In3Au2P5 (P4/mmm)

In3Au2P5 was derived from In3Ga2Sb5 (P4/mmm; itself made from InSb by substitution) by replacing Sb by P, then replacing Ga by Au.

Method
VASP relaxed the cell in r2SCAN, with PBE PAW potentials (P, In_d, Au), a 520 eV cutoff, Gaussian smearing of 0.1 eV. A copy was also relaxed with PBEsol (VASP).

Computing times, on virtual CPUs of a shared Intel Xeon server
Method | k-points | One run
r2SCAN (VASP) | 9×9×2 | 4.1 min on 2 CPUs
PBEsol (VASP) | 9×9×2 | 3.6 min on 1 CPU
MS1 (VASP) | 9×9×2 | 4.4 min on 2 CPUs
HSE06 (VASP) | 10×10×2 | 35 min on 16 CPUs
One run is the wall time to compute the 10-atom cell from scratch, at fixed geometry with those k-points, plus any analysis of its bands, orbitals and charges, which differs between methods. HSE06 (VASP) takes its exact exchange from every second k-point along each axis.

A machine-learned potential finds that this structure, once disturbed, distorts and gains at least 143 meV per atom. The formation energy's elemental references include orthorhombic P. Optical values are for the mean permittivity over polarisations, from direct transitions, broadened by 0.1 eV or more, and lack excitons, local fields and phonons. They have a k-mesh of their own (16×16×4), which can leave them a few per cent off. Free electrons have Gaussian fillings of 0.2 eV here, and an assumed damping of 0.1 eV. In tests on known metals, the reflectance of orange or red light was typically 5 points off, but up to 30 in coloured ones such as copper and gold. In tests on known crystals, the index and extinction at 193 nm were typically 0.1 off, and at times 0.6.

Structure
data_In3Au2P5
_symmetry_space_group_name_H-M 'P4/mmm'
_symmetry_Int_Tables_number 123
_cell_length_a 3.596
_cell_length_b 3.596
_cell_length_c 16.266
_cell_angle_alpha 90
_cell_angle_beta 90
_cell_angle_gamma 90
loop_
_atom_site_label
_atom_site_fract_x
_atom_site_fract_y
_atom_site_fract_z
Au1 0 0 0.2417
In1 0 0 0
In2 0 0 0.4094
P1 0.5 0.5 0.0896
P2 0.5 0.5 0.2177
P3 0.5 0.5 0.5

Stability
At 0 K, the machine-learned potential PET-OMat-S finds it unstable, with imaginary vibration at the zone centre (down to 40i cm⁻¹). In r2SCAN it is unstable against its elements.

Properties
Property | r2SCAN | PBEsol
Formation energy (eV/atom) | 0.151 | 0.142
Volume per atom (Å³) | 21.04 | 20.33
Reflectance at 589 nm (%) | 55.1 | 60.8
Refractive index at 589 nm | 2.50 | 2.58
Extinction coefficient at 193 nm | 2.20 | 2.24

It has no band gap in r2SCAN. It has none in HSE06 either.